Monoclinic Zr2CoPdSi2 from first principles

This crystal was built from ZrCoSi (Cmcm) by replacing 50% of the Co by Ru in an ordered pattern, then replacing Ru by Pd.

How was it computed?
The DFT code relaxed the cell in r2SCAN, with the DFT code's soft PAW datasets, plane waves to 500 eV, Gaussian smearing of 0.1 eV. A copy was also relaxed with the hybrid HSE06, PBEsol and the machine-learned potential PET-OMat-S.

Computing times, on virtual CPUs of a shared AMD EPYC server
Method | k-points | One run
r2SCAN | 11×11×7 | 1.7 min on 1 CPU
PBEsol | 11×11×7 | 68 s on 1 CPU
r2SCAN (second run) | 11×11×7 | 61 s on 1 CPU
HSE06 | 9×9×6 | 48 s on 6 CPUs
PET-OMat-S | n/a | under 1 s on 1 CPU
One run is the wall time to compute the 6-atom cell from scratch, at fixed geometry with those k-points, plus any analysis of its bands, orbitals and charges, which differs between methods.

The properties listed below are for a state with no moment on Co. HSE06 tends to make a metal's bands too wide and its moments too large, so a GGA is often nearer to measurement. The density of states is a broadened average over interpolated bands, and can be 20% or more from the value at the Fermi level itself.

Where are the atoms?
The crystal is monoclinic (C2/m). Its primitive cell in extended XYZ format, in Å:
6
Lattice="-1.8476 4.8278 0.0711 1.8476 4.8278 0.0711 0 -0.0768 -5.2335" pbc="T T T"
Si 0 5.587 -3.687
Si 0 3.992 -1.404
Pd 0 0 0
Co 0 -0.038 -2.617
Zr 0 2.765 -3.884
Zr 0 6.814 -1.207

What is known of its stability?
At 0 K, PBEsol finds no imaginary vibration at the zone centre.

What does the calculation predict?
Property | r2SCAN | HSE06 | PBEsol | PET-OMat-S
Formation energy (eV/atom) | −0.833 | −0.834 | −0.919 | −0.844
Volume per atom (Å³) | 15.56 | 15.42 | 15.27 | 15.75
Bulk modulus (GPa) | 178 | 181 | 182 | 162
Density of states at E_F (states/eV per atom) | 0.50 | 0.35 | 0.53 | n/a
Shear modulus (GPa) | 105 | 112 | 105 | 89
Debye temperature from elasticity (K) | 506 | 521 | 504 | 468
Highest phonon at Γ (cm⁻¹) | n/a | n/a | 405 | 371

It has no band gap in r2SCAN, and the states at the Fermi level are mainly Zr d and Co d. It has none in HSE06 either.